Relaxed structures: Li2TaBiO6

Shear strain was applied to Li2TaBiO6 between [0001] and [11-20]. The strain is the decrease of the right angle between them, in hundredths of a radian. Only the atoms relaxed in the strained cells.

Li2TaBiO6 (R3), relaxed in PBEsol (VASP):
{"group": "R3", "cell": {"a": 5.225, "c": 14.017}, "sites": [["Bi", "3a", 0, 0, 0.2867], ["Li", "3a", 0, 0, 0.0008], ["Li", "3a", 0, 0, 0.504], ["O", "9b", 0.0031, 0.3644, 0.0509], ["O", "9b", 0.0104, 0.7065, 0.8799], ["Ta", "3a", 0, 0, 0.7873]]}

Li2TaBiO6 (R3), +1.5% shear strain between [0001] and [11-20], relaxed in r2SCAN (VASP):
10
Lattice="-4.6573 2.5718 1.505 -4.6769 -0.035 -3.0101 -4.6965 -2.6418 1.505" pbc="T T T"
O -7.691 -1.097 -1.541
O -5.379 0.883 -1.372
O -5.399 -1.685 -0.135
O -7.65 1.81 -0.126
Ta -11.044 -0.077 0.002
Li -7.06 -0.061 0.007
Bi -4.023 -0.025 -0.002
O -5.397 0.675 1.485
Li -4.664 2.568 1.496
O -7.684 -0.88 1.691

Li2TaBiO6 (R3), +1.5% shear strain between [0001] and [11-20], relaxed in PBEsol (VASP):
10
Lattice="-4.6526 2.5774 1.5083 -4.6722 -0.035 -3.0166 -4.6918 -2.6475 1.5083" pbc="T T T"
O -7.678 -1.103 -1.544
O -5.373 0.889 -1.377
O -5.392 -1.691 -0.139
O -7.637 1.817 -0.131
Ta -11.035 -0.077 0.001
Li -7.064 -0.059 0.009
Bi -4.018 -0.025 -0.002
O -5.393 0.676 1.49
Li -4.663 2.572 1.502
O -7.67 -0.88 1.699

Li2TaBiO6 (R3), +3% shear strain between [0001] and [11-20], relaxed in r2SCAN (VASP):
10
Lattice="-4.6377 2.5369 1.505 -4.6769 -0.0699 -3.0101 -4.7161 -2.6767 1.505" pbc="T T T"
O -7.709 -1.149 -1.532
O -5.366 0.838 -1.383
O -5.408 -1.723 -0.146
O -7.627 1.754 -0.125
Ta -11.042 -0.153 0.003
Li -7.069 -0.125 0.017
Bi -4.022 -0.049 -0.004
O -5.403 0.636 1.481
O -7.693 -0.939 1.701
Li -9.35 -0.145 2.999

Li2TaBiO6 (R3), +3% shear strain between [0001] and [11-20], relaxed in PBEsol (VASP):
10
Lattice="-4.633 2.5423 1.5083 -4.6722 -0.0701 -3.0166 -4.7114 -2.6825 1.5083" pbc="T T T"
O -7.696 -1.154 -1.533
O -5.362 0.841 -1.386
O -5.399 -1.731 -0.15
O -7.613 1.761 -0.129
Ta -11.034 -0.154 0.003
Li -7.063 -0.119 0.018
Bi -4.017 -0.05 -0.004
O -5.401 0.635 1.486
Li -4.642 2.532 1.495
O -7.679 -0.939 1.709

Li2TaBiO6 (R3), +4.5% shear strain between [0001] and [11-20], relaxed in r2SCAN (VASP):
10
Lattice="-4.6181 2.5019 1.505 -4.6769 -0.1049 -3.0101 -4.7358 -2.7117 1.505" pbc="T T T"
O -7.724 -1.2 -1.521
O -5.355 0.791 -1.39
O -5.415 -1.764 -0.157
O -7.602 1.698 -0.123
Ta -11.04 -0.229 0.005
Li -7.065 -0.181 0.022
Bi -4.018 -0.074 -0.006
O -5.408 0.595 1.478
Li -4.626 2.489 1.489
O -7.699 -0.998 1.708

Li2TaBiO6 (R3), +4.5% shear strain between [0001] and [11-20], relaxed in PBEsol (VASP):
10
Lattice="-4.6134 2.5073 1.5083 -4.6722 -0.1051 -3.0166 -4.731 -2.7176 1.5083" pbc="T T T"
O -7.715 -1.206 -1.522
O -5.352 0.793 -1.395
O -5.407 -1.771 -0.161
O -7.59 1.704 -0.128
Ta -11.032 -0.23 0.004
Li -7.062 -0.178 0.026
Bi -4.014 -0.074 -0.006
O -5.407 0.595 1.482
Li -4.62 2.494 1.49
O -7.687 -0.998 1.718
